Relaxed structures from a DFT study of B on O's site in GeO2 (P42/mnm)

They can include metastable forms and reference structures, such as a clean host or a free molecule. Learned potentials proposed many of the starting structures, and made any amorphous part.

A periodic cell (BGe32O63, charge +3), relaxed in DD-RSH-CAM:
96
Lattice="0 8.8233 -5.7402 8.8233 0 -5.7402 -8.8233 0 -5.7402" pbc="T T T"
O 0.891 8.017 -15.824
O -1.349 7.487 -14.386
O 1.324 5.759 -14.35
O 3.032 7.462 -14.349
Ge 4.372 8.816 -14.322
O 0.588 3.425 -13.026
O -0.872 5.293 -12.926
Ge -2.193 6.634 -12.909
Ge 2.184 6.604 -12.919
O -3.526 7.93 -12.921
O 0.842 7.978 -12.931
O 5.224 7.951 -12.908
O -1.42 3.12 -11.468
Ge -0.069 4.441 -11.473
O 1.343 5.694 -11.508
O -3.065 5.764 -11.461
O 5.759 5.77 -11.473
O 3.027 7.442 -11.48
O -5.757 7.469 -11.474
O -1.36 7.455 -11.473
O 7.388 7.472 -11.519
Ge -4.343 8.745 -11.452
Ge -0.025 8.822 -11.511
Ge 4.365 8.817 -11.479
Ge -4.434 4.439 -11.441
Ge 4.467 4.458 -11.449
O 3.114 3.076 -11.344
O -0.771 0.879 -10.109
O 0.854 3.492 -10.088
Ge -2.223 6.599 -10.054
O 0.848 7.923 -10.09
O 5.25 7.957 -10.07
Ge -2.226 2.218 -10.047
O -3.596 3.549 -10.024
O 5.257 3.575 -10.014
O -5.288 5.247 -10.011
O -0.844 5.264 -10.023
O 3.564 5.275 -10.027
Ge -6.607 6.596 -10.046
Ge 2.205 6.582 -10.049
Ge 6.584 6.619 -10.028
O -3.571 7.966 -10.004
Ge 2.333 2.343 -9.849
Ge 8.737 4.485 -8.67
Ge -0.025 8.682 -8.717
Ge 0.011 0.021 -8.621
O -3.036 1.325 -8.627
O 5.765 1.333 -8.568
O 1.381 1.388 -8.593
O -5.787 3 -8.55
O -1.36 3.05 -8.617
O 7.397 3.072 -8.629
Ge -4.415 4.403 -8.588
Ge -0.012 4.394 -8.601
Ge 4.433 4.478 -8.588
O -3.069 5.75 -8.618
O 1.347 5.753 -8.611
O 5.772 5.78 -8.601
O -1.39 7.477 -8.583
O 3.039 7.473 -8.603
Ge 4.456 8.77 -8.637
O 3.095 3.125 -8.483
B -8.182 1.985 -7.432
O -5.136 0.767 -7.155
O -0.85 0.856 -7.196
O 3.536 0.858 -7.15
Ge -2.203 2.192 -7.174
Ge 6.491 2.322 -7.169
O -3.593 3.527 -7.155
O 0.837 3.558 -7.169
O -5.273 5.234 -7.159
O -0.875 5.265 -7.181
Ge -2.271 6.574 -7.194
Ge 2.229 6.591 -7.172
O 0.827 8.006 -7.175
Ge 2.182 2.208 -7.1
O 5.227 3.611 -7.146
O 3.569 5.291 -7.148
Ge -6.217 2.13 -7.007
O 5.794 1.337 -5.758
Ge -0.022 4.407 -5.759
O -3.072 1.336 -5.732
O 1.326 1.358 -5.706
O -1.372 3.045 -5.737
O 3.036 3.068 -5.699
O 1.337 5.79 -5.745
Ge -0.115 8.628 -5.719
O -0.926 0.774 -4.328
O 3.524 0.839 -4.271
O -5.316 0.867 -4.315
Ge -2.231 2.186 -4.304
Ge 2.171 2.239 -4.29
O 0.823 3.6 -4.309
O -0.891 5.301 -4.347
O 1.058 1.419 -2.971
O -0.518 1.136 -1.343

A periodic cell (BGe32O63, charge +2, net moment 1 μB), relaxed in DD-RSH-CAM:
96
Lattice="0 8.8233 -5.7402 8.8233 0 -5.7402 -8.8233 0 -5.7402" pbc="T T T"
O 0.884 8.004 -15.804
O -1.359 7.481 -14.38
O 1.324 5.757 -14.349
O 3.037 7.457 -14.344
Ge 4.401 8.805 -14.318
O 0.585 3.445 -13.025
O -0.877 5.298 -12.923
Ge -2.211 6.622 -12.913
Ge 2.189 6.605 -12.918
O -3.53 7.931 -12.914
O 5.234 7.946 -12.899
O 0.828 7.955 -12.913
O -1.432 3.129 -11.47
Ge -4.44 4.433 -11.456
Ge -0.079 4.46 -11.46
Ge 4.462 4.452 -11.462
O 1.343 5.708 -11.507
O -3.077 5.751 -11.474
O 5.761 5.772 -11.473
O 3.03 7.449 -11.476
O -5.749 7.456 -11.471
O -1.366 7.451 -11.479
O 7.402 7.483 -11.509
Ge -0.028 8.82 -11.502
Ge 4.367 8.822 -11.475
O 3.171 3.133 -11.388
Ge -4.332 8.744 -11.43
O -0.786 0.875 -10.089
O 0.792 3.583 -10.065
Ge -2.224 6.6 -10.056
O 0.849 7.929 -10.081
O 5.249 7.961 -10.063
Ge -2.224 2.217 -10.043
Ge 2.191 2.2 -9.958
O -3.593 3.55 -10.035
O 5.271 3.577 -10.016
O -5.287 5.246 -10.021
O -0.877 5.303 -10.022
O 3.566 5.287 -10.032
Ge -6.606 6.597 -10.041
Ge 2.208 6.585 -10.046
Ge 6.574 6.613 -10.021
O -3.531 7.93 -10.004
Ge 8.738 4.487 -8.666
Ge -0.018 8.696 -8.704
Ge 0.002 0.012 -8.597
O -3.044 1.328 -8.623
O 5.805 1.321 -8.555
O -5.769 3.007 -8.568
O -1.366 3.051 -8.614
O 3.033 3.059 -8.577
O 7.403 3.08 -8.629
Ge -4.41 4.407 -8.597
Ge -0.018 4.412 -8.605
Ge 4.379 4.423 -8.612
O -3.064 5.754 -8.612
O 1.339 5.78 -8.604
O 5.754 5.766 -8.602
O -1.378 7.489 -8.565
O 3.044 7.481 -8.599
Ge 4.452 8.776 -8.624
O 1.334 1.337 -8.521
B -8.137 2.004 -7.441
O -0.874 0.843 -7.18
Ge -2.203 2.197 -7.172
Ge 6.501 2.328 -7.168
O -3.564 3.546 -7.173
O 0.835 3.572 -7.173
O 5.198 3.583 -7.165
O -5.259 5.258 -7.175
O -0.875 5.272 -7.177
O 3.542 5.263 -7.166
Ge -2.259 6.581 -7.188
Ge 2.228 6.598 -7.17
O 0.845 8.017 -7.163
O -5.136 0.77 -7.139
O 3.554 0.854 -7.149
Ge 2.181 2.204 -7.132
Ge -6.198 2.158 -6.991
O 5.803 1.335 -5.756
Ge -0.016 4.408 -5.759
O -3.061 1.341 -5.731
O 1.327 1.36 -5.71
O -1.365 3.049 -5.734
O 3.035 3.065 -5.716
O 1.335 5.794 -5.743
Ge -0.095 8.65 -5.701
O -5.207 0.809 -4.284
O -0.93 0.772 -4.325
O 3.528 0.843 -4.271
Ge -2.229 2.19 -4.301
Ge 2.172 2.239 -4.3
O 0.829 3.61 -4.311
O -0.89 5.303 -4.345
O 1.054 1.432 -2.998
O -0.481 1.15 -1.332

A periodic cell (BGe32O63, charge +1), relaxed in DD-RSH-CAM:
96
Lattice="0 8.8233 -5.7402 8.8233 0 -5.7402 -8.8233 0 -5.7402" pbc="T T T"
O 0.868 7.967 -15.765
O -1.367 7.474 -14.364
O 1.325 5.752 -14.342
O 3.04 7.447 -14.333
Ge -0.022 8.814 -14.306
Ge 4.418 8.796 -14.312
O 0.574 3.461 -13.035
O -0.892 5.3 -12.918
Ge -2.234 6.606 -12.916
Ge 2.191 6.6 -12.911
O -3.533 7.932 -12.905
O 0.814 7.936 -12.891
O 5.247 7.952 -12.888
O -1.432 3.125 -11.474
Ge -4.447 4.434 -11.465
Ge -0.087 4.469 -11.454
O -3.091 5.746 -11.482
O 1.339 5.717 -11.506
O 5.769 5.785 -11.472
O -1.37 7.446 -11.483
O 3.035 7.448 -11.472
O -5.745 7.451 -11.464
O 7.436 7.504 -11.499
Ge -0.034 8.817 -11.488
O 3.215 3.159 -11.438
Ge -4.33 8.747 -11.414
Ge 8.788 8.697 -11.415
O -0.821 0.858 -10.055
Ge 2.018 2.012 -10.063
O 0.749 3.632 -10.057
Ge -2.222 6.604 -10.056
O 0.851 7.937 -10.07
O 5.259 7.972 -10.058
Ge -2.222 2.211 -10.039
O -3.578 3.561 -10.047
O 5.277 3.582 -10.018
O -5.284 5.253 -10.027
O -0.901 5.325 -10.021
O 3.559 5.289 -10.038
Ge -6.608 6.598 -10.034
Ge 2.211 6.586 -10.046
Ge 6.575 6.613 -10.017
O -3.503 7.911 -10.002
Ge 8.737 4.489 -8.661
Ge -0.006 8.713 -8.684
O -3.056 1.335 -8.617
O -5.738 3.021 -8.602
O -1.367 3.049 -8.611
O 2.986 3.006 -8.626
O 7.398 3.087 -8.632
Ge -4.391 4.422 -8.607
Ge -0.02 4.423 -8.608
Ge 4.316 4.367 -8.634
O -3.055 5.769 -8.603
O 1.337 5.798 -8.602
O 5.737 5.761 -8.606
O 3.054 7.479 -8.599
Ge 4.449 8.778 -8.617
O 1.289 1.296 -8.465
O 5.826 1.319 -8.542
O -1.361 7.505 -8.548
B -8.078 2.021 -7.466
O -0.9 0.829 -7.158
Ge -2.204 2.204 -7.168
Ge 2.182 2.205 -7.164
Ge 6.496 2.345 -7.168
O -3.531 3.569 -7.19
O 0.831 3.582 -7.177
O 5.182 3.577 -7.176
O 3.522 5.25 -7.178
O -5.244 5.275 -7.189
O -0.872 5.281 -7.174
Ge -2.233 6.603 -7.175
Ge 2.226 6.607 -7.165
O 0.876 8.018 -7.155
O -5.137 0.767 -7.133
O 3.562 0.843 -7.148
Ge -6.172 2.188 -7.005
O 5.803 1.341 -5.756
Ge -0.01 4.413 -5.762
Ge 4.37 0.002 -5.728
O -3.062 1.349 -5.729
O 1.329 1.367 -5.716
O -1.362 3.053 -5.731
O 3.039 3.065 -5.727
Ge -4.364 4.449 -5.733
O 1.336 5.793 -5.739
O -5.153 0.767 -4.261
O -0.938 0.77 -4.32
O 3.53 0.841 -4.275
Ge -2.232 2.192 -4.3
Ge 2.176 2.246 -4.315
O 0.831 3.622 -4.318
O -0.887 5.307 -4.341
O 1.051 1.45 -3.042
O -0.416 1.156 -1.331

A periodic cell (BGe32O63, charge -1), relaxed in DD-RSH-CAM:
96
Lattice="0 8.8233 -5.7402 8.8233 0 -5.7402 -8.8233 0 -5.7402" pbc="T T T"
O 0.804 7.884 -15.713
Ge -0.007 4.426 -14.349
O -1.369 7.456 -14.335
O 3.06 7.474 -14.349
Ge -4.398 8.817 -14.35
O 0.832 3.624 -12.925
O -0.873 5.277 -12.911
Ge -2.209 6.616 -12.911
Ge 2.213 6.62 -12.917
O -3.548 7.95 -12.911
O 0.842 7.957 -12.9
O 5.268 7.97 -12.916
O -1.331 3.027 -11.481
Ge -0.004 4.442 -11.481
O -3.064 5.76 -11.481
O 1.365 5.777 -11.481
O -5.799 7.495 -11.482
O -1.361 7.465 -11.481
O 3.065 7.474 -11.481
Ge -4.382 8.821 -11.481
Ge -0.008 8.817 -11.481
O -3.559 3.559 -10.051
O -5.265 5.267 -10.051
O -0.874 5.277 -10.052
Ge -2.209 6.616 -10.051
O -3.548 7.95 -10.052
O 0.842 7.957 -10.063
O -0.939 0.806 -9.973
Ge -2.2 2.19 -10.036
Ge 2.237 2.243 -10.019
O 0.834 3.625 -10.036
O 5.294 3.586 -10.03
O 3.585 5.296 -10.03
Ge -6.635 6.624 -10.036
Ge 2.213 6.62 -10.046
Ge 6.611 6.612 -10.026
O 5.269 7.97 -10.046
Ge 0.007 0.008 -8.593
O -3.072 1.37 -8.6
O 5.751 1.37 -8.623
O -5.764 3.062 -8.625
O -1.351 3.062 -8.609
O 3.06 3.062 -8.598
Ge -4.405 4.419 -8.614
Ge -0.008 4.427 -8.613
Ge 4.418 4.419 -8.608
O -7.454 5.751 -8.599
O -3.062 5.762 -8.619
O 1.369 5.751 -8.623
O 5.761 5.762 -8.603
O -1.369 7.457 -8.628
O 3.06 7.474 -8.614
Ge -4.399 8.817 -8.614
O 1.349 1.351 -8.52
O -5.198 0.835 -7.186
O -0.867 0.843 -7.16
O 3.575 0.852 -7.173
Ge -6.584 2.238 -7.204
Ge -2.205 2.214 -7.176
Ge 2.193 2.194 -7.16
Ge 6.623 2.19 -7.186
O -3.53 3.585 -7.193
O 0.849 3.576 -7.173
O 5.264 3.559 -7.171
O -5.238 5.296 -7.193
O -0.854 5.271 -7.176
O 3.559 5.266 -7.171
Ge -2.212 6.613 -7.196
Ge 2.188 6.624 -7.186
O 0.803 7.884 -7.25
Ge 4.413 0.006 -5.741
B -7.51 1.312 -5.741
O -3.047 1.366 -5.741
O 1.349 1.35 -5.741
O 5.765 1.354 -5.741
O -1.351 3.067 -5.741
O 3.052 3.054 -5.741
O -5.663 3.163 -5.741
Ge -4.393 4.432 -5.741
Ge 0.004 4.414 -5.741
Ge 4.411 4.412 -5.741
O -3.049 5.775 -5.741
O 1.353 5.766 -5.741
O -1.373 7.452 -5.741
Ge -0.07 8.754 -5.741
O -5.2 0.835 -4.297
O -0.867 0.843 -4.322
O 3.575 0.852 -4.31
Ge -2.205 2.214 -4.306
Ge 2.193 2.194 -4.322
O 0.85 3.576 -4.309
O -0.854 5.271 -4.306
O 1.35 1.35 -2.962
Ge 0.007 0.008 -2.889
O -1.351 3.062 -2.873
O -0.939 0.806 -1.509

A periodic cell (BGe32O63, charge -2, net moment 1 μB), relaxed in DD-RSH-CAM:
96
Lattice="0 8.8233 -5.7402 8.8233 0 -5.7402 -8.8233 0 -5.7402" pbc="T T T"
O 0.79 7.864 -15.689
Ge -0.01 4.44 -14.349
O -1.373 7.452 -14.329
O 3.066 7.475 -14.345
Ge -4.385 8.816 -14.348
O 0.833 3.667 -12.947
O -0.886 5.283 -12.908
Ge -2.215 6.609 -12.911
Ge 2.214 6.619 -12.916
O -3.542 7.938 -12.907
O 0.839 7.951 -12.893
O 5.275 7.973 -12.913
O -1.35 3.038 -11.482
Ge 0 4.42 -11.481
O -3.073 5.752 -11.481
O 1.368 5.78 -11.481
O -5.787 7.475 -11.481
O -1.364 7.461 -11.481
O 3.071 7.477 -11.481
Ge -0.012 8.812 -11.481
O -0.887 5.283 -10.055
Ge -2.215 6.61 -10.052
O -3.542 7.939 -10.055
O 0.84 7.952 -10.069
Ge -2.188 2.184 -10.034
Ge 2.216 2.209 -10.048
O -3.564 3.553 -10.049
O 5.299 3.589 -10.029
O 0.831 3.667 -10.017
O -5.271 5.26 -10.049
O 3.589 5.301 -10.029
Ge -6.64 6.636 -10.033
Ge 2.214 6.619 -10.047
Ge 6.62 6.622 -10.029
O 5.274 7.973 -10.049
O -0.961 0.791 -9.948
Ge 0.005 0.006 -8.589
O -3.067 1.375 -8.6
O 5.757 1.375 -8.621
O -5.774 3.051 -8.614
O -1.35 3.067 -8.605
O 3.05 3.051 -8.609
Ge -4.415 4.41 -8.613
Ge -0.009 4.44 -8.614
Ge 4.408 4.409 -8.609
O -7.449 5.758 -8.601
O -3.066 5.759 -8.614
O 1.374 5.758 -8.622
O 5.758 5.759 -8.609
O -1.373 7.452 -8.633
O 3.066 7.474 -8.618
Ge -4.384 8.815 -8.613
O 1.339 1.338 -8.507
O 0.79 7.864 -7.274
O -5.157 0.833 -7.206
O -0.872 0.841 -7.153
O 3.58 0.852 -7.171
Ge -6.615 2.217 -7.174
Ge -2.206 2.216 -7.175
Ge 2.191 2.193 -7.168
Ge 6.635 2.184 -7.189
O -3.524 3.59 -7.194
O 0.851 3.581 -7.171
O 5.259 3.553 -7.173
O -5.235 5.301 -7.194
O -0.851 5.276 -7.173
O 3.552 5.261 -7.174
Ge -2.203 6.621 -7.194
Ge 2.183 6.636 -7.189
Ge -4.404 0.001 -5.742
Ge 4.414 0.014 -5.741
B -7.505 1.319 -5.741
O -3.045 1.369 -5.741
O 1.349 1.35 -5.741
O 5.769 1.353 -5.741
O -1.348 3.072 -5.741
O 3.05 3.051 -5.741
O -5.653 3.172 -5.741
Ge -4.394 4.43 -5.741
Ge 0.012 4.416 -5.741
Ge 4.407 4.409 -5.741
O -3.045 5.779 -5.741
O 1.352 5.77 -5.741
O -1.361 7.464 -5.741
Ge -0.028 8.797 -5.741
O -5.158 0.835 -4.275
O -0.873 0.841 -4.33
O 3.58 0.852 -4.311
Ge -2.206 2.216 -4.307
Ge 2.191 2.192 -4.314
O 0.851 3.581 -4.311
O -0.852 5.276 -4.309
O 1.337 1.34 -2.975
Ge 0.005 0.006 -2.893
O -1.35 3.067 -2.878
O -0.961 0.791 -1.534

A periodic cell (BGe32O63, net moment 1 μB), relaxed in DD-RSH-CAM:
96
Lattice="0 8.8233 -5.7402 8.8233 0 -5.7402 -8.8233 0 -5.7402" pbc="T T T"
Ge 0.11 8.778 -17.068
O 0.843 7.881 -15.638
O 1.346 5.721 -14.321
O 3.058 7.437 -14.321
O -1.386 7.46 -14.327
Ge -0.04 8.802 -14.262
Ge 4.422 8.793 -14.31
O 0.571 3.464 -13.073
O -0.893 5.297 -12.911
Ge -2.245 6.602 -12.908
Ge 2.2 6.595 -12.907
O -3.552 7.931 -12.897
O 0.812 7.928 -12.864
O 5.255 7.957 -12.885
O -1.405 3.095 -11.472
O 3.196 3.171 -11.459
Ge -0.09 4.459 -11.457
Ge 4.455 4.453 -11.477
O -3.092 5.739 -11.478
O 1.346 5.702 -11.506
O 5.771 5.786 -11.47
O -1.383 7.443 -11.474
O 3.039 7.449 -11.471
O -5.774 7.459 -11.459
O 7.463 7.507 -11.478
Ge -0.032 8.816 -11.471
Ge -4.354 8.747 -11.415
O 0.742 3.613 -10.06
O 0.839 7.928 -10.079
O 5.262 7.981 -10.051
Ge 2.026 2.02 -10.038
Ge -2.21 2.184 -10.023
O -3.573 3.552 -10.046
O 5.26 3.575 -10.031
O -5.28 5.248 -10.031
O -0.902 5.316 -10.026
O 3.565 5.287 -10.041
Ge -6.614 6.588 -10.019
Ge -2.227 6.601 -10.043
Ge 2.212 6.582 -10.05
Ge 6.596 6.642 -10.03
O -3.52 7.907 -10.007
O -0.89 0.843 -9.927
O 7.368 3.146 -8.67
Ge 8.727 4.503 -8.675
Ge -0.027 8.717 -8.682
O -3.09 1.351 -8.591
O -5.742 3.022 -8.592
O 2.992 3.012 -8.614
O -1.38 3.063 -8.596
Ge -4.391 4.415 -8.604
Ge -0.022 4.418 -8.611
Ge 4.338 4.377 -8.628
O -3.053 5.766 -8.593
O 1.353 5.759 -8.624
O 5.74 5.76 -8.613
O -1.384 7.498 -8.567
O 3.075 7.462 -8.62
Ge 4.436 8.782 -8.61
O 1.291 1.291 -8.453
O 0.883 7.967 -7.273
Ge -2.215 2.211 -7.162
Ge 2.186 2.204 -7.161
Ge 6.555 2.305 -7.188
O -3.528 3.577 -7.183
O 0.832 3.58 -7.177
O 5.206 3.56 -7.176
O -5.237 5.283 -7.188
O -0.862 5.283 -7.179
O 3.53 5.254 -7.176
Ge -2.208 6.622 -7.155
Ge 2.199 6.624 -7.186
O -5.175 0.758 -7.128
O -0.907 0.83 -7.128
O 3.571 0.846 -7.147
Ge -6.237 2.171 -6.987
O 5.815 1.336 -5.757
Ge -0.004 4.424 -5.765
Ge 4.389 0.01 -5.727
O -3.078 1.355 -5.73
O 1.34 1.37 -5.722
O -1.367 3.062 -5.735
O 3.049 3.068 -5.732
Ge 4.389 4.422 -5.733
O 1.336 5.796 -5.743
O -5.165 0.764 -4.256
O -0.939 0.781 -4.332
O 3.541 0.847 -4.282
Ge -2.24 2.204 -4.309
Ge 2.193 2.255 -4.319
O 0.836 3.634 -4.329
O -0.877 5.323 -4.348
O 1.097 1.451 -3.091
O -3.009 1.325 -2.824
B 0.678 2.027 -1.81
O -0.537 1.219 -1.576

A periodic cell (BGe32O63, charge +4, net moment 1 μB), relaxed in HSE06:
96
Lattice="0 8.8233 -5.7402 8.8233 0 -5.7402 -8.8233 0 -5.7402" pbc="T T T"
O 0.918 8.006 -15.797
Ge 0.017 4.617 -14.427
O -1.316 7.469 -14.358
O 3.072 7.461 -14.335
Ge 4.396 8.793 -14.317
O 0.772 3.251 -12.876
O -0.809 5.221 -12.921
Ge -2.196 6.649 -12.9
Ge 2.238 6.612 -12.889
O -3.542 7.967 -12.904
O 0.884 7.962 -12.908
O 5.264 7.962 -12.892
O -1.411 3.081 -11.455
O 1.375 5.678 -11.493
O -3.039 5.756 -11.474
O 5.774 5.772 -11.453
O -1.323 7.446 -11.472
O 3.062 7.434 -11.452
O -5.732 7.463 -11.476
O 7.421 7.483 -11.493
Ge 0.018 8.813 -11.498
Ge 4.365 8.798 -11.455
O 3.126 3.084 -11.394
Ge -4.405 4.44 -11.441
Ge -0.045 4.417 -11.424
Ge -4.371 8.776 -11.445
O -0.766 0.883 -10.086
O 0.848 3.5 -10.059
Ge -2.209 6.602 -10.051
O 0.896 7.925 -10.07
Ge -2.21 2.215 -9.998
O -3.565 3.553 -10.017
O 5.363 3.558 -9.981
O 3.6 5.247 -10.024
O -5.259 5.26 -10.015
O -0.846 5.265 -10.011
Ge -6.559 6.618 -10.049
Ge 2.233 6.551 -10.029
Ge 6.58 6.638 -10.012
O -3.531 7.972 -10.007
O 5.249 7.963 -10.033
Ge 2.291 2.262 -9.936
Ge 0.011 8.615 -8.675
Ge 0.041 0.016 -8.595
O -3.049 1.329 -8.595
O 1.383 1.36 -8.583
O 5.811 1.361 -8.564
O -5.768 3.047 -8.587
O -1.335 3.043 -8.588
Ge -4.373 4.428 -8.585
Ge 0.003 4.391 -8.586
Ge 4.437 4.435 -8.59
O -7.435 5.772 -8.592
O -3.051 5.759 -8.607
O 1.349 5.753 -8.592
O 5.792 5.769 -8.578
O -1.363 7.453 -8.57
O 3.055 7.457 -8.59
Ge 4.424 8.793 -8.605
O 3.102 3.079 -8.55
O -0.837 0.843 -7.173
Ge -2.183 2.185 -7.161
O -3.545 3.535 -7.151
O 0.868 3.556 -7.16
O 5.279 3.593 -7.158
O -5.246 5.239 -7.152
O -0.864 5.254 -7.16
O 3.583 5.261 -7.152
Ge -2.244 6.575 -7.168
Ge 2.254 6.574 -7.163
O -5.268 0.802 -7.146
O 3.568 0.857 -7.147
Ge -6.34 2.237 -7.094
Ge 2.212 2.207 -7.133
Ge 6.429 2.225 -7.073
O 0.866 8.036 -7.142
Ge 0.006 4.402 -5.752
O -3.065 1.328 -5.734
O 5.753 1.31 -5.678
O 1.344 1.371 -5.699
O -1.322 3.016 -5.702
O 3.085 3.07 -5.724
Ge -4.32 4.433 -5.709
O 1.35 5.791 -5.731
Ge -0.079 8.66 -5.692
O -5.268 0.844 -4.296
O -0.863 0.773 -4.287
O 3.497 0.841 -4.251
Ge -2.202 2.125 -4.32
Ge 2.224 2.256 -4.323
O 0.882 3.62 -4.282
O -0.888 5.287 -4.335
O 1.108 1.461 -2.818
O -1.065 2.915 -2.769
B 0.037 2.186 -2.102
O -0.687 1.087 -1.405

A periodic cell (BGe32O63, charge +4, net moment 1 μB), relaxed in DD-RSH-CAM:
96
Lattice="0 8.8233 -5.7402 8.8233 0 -5.7402 -8.8233 0 -5.7402" pbc="T T T"
O 0.905 7.997 -15.796
Ge 0.02 4.617 -14.429
O -1.324 7.465 -14.356
O 3.065 7.457 -14.334
Ge 4.395 8.787 -14.319
O 0.778 3.236 -12.873
O -0.797 5.213 -12.921
Ge 2.234 6.61 -12.888
Ge -2.202 6.652 -12.901
O -3.551 7.971 -12.904
O 0.879 7.965 -12.91
O 5.259 7.965 -12.894
O 1.377 5.683 -11.489
O -3.035 5.76 -11.474
O 5.776 5.772 -11.454
O -1.33 7.444 -11.475
O 3.058 7.433 -11.455
O -5.739 7.467 -11.476
O 7.412 7.475 -11.491
Ge 0.017 8.81 -11.499
Ge 4.366 8.797 -11.452
O -1.41 3.077 -11.45
O 3.127 3.082 -11.396
Ge -4.404 4.44 -11.442
Ge -0.042 4.415 -11.422
Ge -4.375 8.78 -11.443
O -0.77 0.868 -10.085
O 0.851 3.511 -10.052
Ge -6.558 6.618 -10.051
Ge -2.209 6.603 -10.051
O 0.887 7.925 -10.067
Ge -2.213 2.215 -9.999
O -3.567 3.56 -10.016
O 5.357 3.558 -9.983
O 3.605 5.244 -10.02
O -5.253 5.261 -10.017
O -0.842 5.262 -10.012
Ge 2.235 6.556 -10.029
Ge 6.577 6.634 -10.01
O -3.536 7.973 -10.01
O 5.246 7.963 -10.032
Ge 2.302 2.273 -9.928
Ge 0.003 8.619 -8.677
Ge 0.042 0.018 -8.597
O -3.046 1.333 -8.596
O 1.392 1.368 -8.582
O 5.818 1.371 -8.561
O -5.771 3.044 -8.593
O -1.338 3.039 -8.59
Ge -4.369 4.434 -8.585
Ge 0.001 4.394 -8.584
Ge 4.442 4.434 -8.587
O -7.432 5.771 -8.595
O -3.047 5.763 -8.606
O 1.357 5.754 -8.592
O 5.794 5.768 -8.578
O -1.366 7.451 -8.574
O 3.05 7.456 -8.587
Ge 4.423 8.795 -8.607
O 3.101 3.078 -8.542
O -0.831 0.84 -7.175
Ge -2.183 2.185 -7.164
O -3.547 3.539 -7.151
O 0.863 3.558 -7.161
O 5.28 3.592 -7.154
O -5.242 5.239 -7.155
O -0.861 5.253 -7.159
O 3.59 5.261 -7.151
Ge -2.245 6.575 -7.169
Ge 2.258 6.571 -7.162
O -5.258 0.811 -7.149
O 3.572 0.851 -7.147
Ge -6.331 2.245 -7.101
Ge 2.212 2.207 -7.125
Ge 6.436 2.231 -7.072
O 0.843 8.03 -7.143
Ge 0.004 4.402 -5.754
O -3.06 1.329 -5.736
O 5.754 1.319 -5.683
O 1.348 1.371 -5.698
O -1.331 3.013 -5.701
O 3.081 3.07 -5.721
Ge -4.321 4.437 -5.71
O 1.358 5.79 -5.732
Ge -0.091 8.644 -5.69
O -5.26 0.848 -4.289
O -0.863 0.768 -4.293
O 3.501 0.842 -4.253
Ge -2.205 2.121 -4.322
Ge 2.22 2.257 -4.325
O 0.877 3.624 -4.286
O -0.881 5.287 -4.333
O 1.1 1.46 -2.824
O -1.053 2.914 -2.763
B 0.04 2.182 -2.101
O -0.686 1.09 -1.407
